Computed properties of Y3Ni2PdAl3 (P-6)

This crystal was derived from YPdAl (P-62m) by replacing 66.7% of the Pd by Ni in an ordered pattern.

How was it computed?
We optimised the atoms and lattice with plane-wave PBE in VASP, keeping the symmetry. For comparison we relaxed it with the machine-learned potential MACE-MPA-0.

Computing times, on virtual CPUs of a shared server
Method | k-points | One run
PBE (VASP) | 5×5×8 | 3.1 min on 1 CPU
MACE-MPA-0 | n/a | under 1 s on 1 CPU
One run is the wall time to compute the 9-atom cell from scratch, at fixed geometry with those k-points, plus any analysis of its bands, orbitals and charges, which differs between methods.

The density of states is a broadened average over interpolated bands, and can be 20% or more from the value at the Fermi level itself. The properties listed below are for a state with no moment on Ni.

Where are the atoms?
data_Y3Ni2PdAl3
_symmetry_space_group_name_H-M 'P-6'
_symmetry_Int_Tables_number 174
_cell_length_a 7.065
_cell_length_b 7.065
_cell_length_c 3.93
_cell_angle_alpha 90
_cell_angle_beta 90
_cell_angle_gamma 120
loop_
_atom_site_label
_atom_site_fract_x
_atom_site_fract_y
_atom_site_fract_z
Al1 0.2338 0.004 0
Y1 0.5917 0.0093 0.5
Ni1 0.6667 0.3333 0
Ni2 0 0 0.5
Pd1 0.3333 0.6667 0

What does the calculation predict?
Method | Formation energy (eV/atom) | Volume per atom (Å³) | Bulk modulus (GPa) | Density of states within 0.4 eV of E_F (states/eV per atom)
PBE | −0.706 | 18.88 | n/a | 0.71
MACE-MPA-0 | −0.703 | 19.14 | 79 | n/a

It has no band gap in PBE.

What is known of its stability?
At 0 K, MACE-MPA-0 finds no imaginary vibration in a supercell of 18 atoms. Its PBE energy of mixing from YPdAl and YNiAl in the P-62m structure is −7 meV/atom.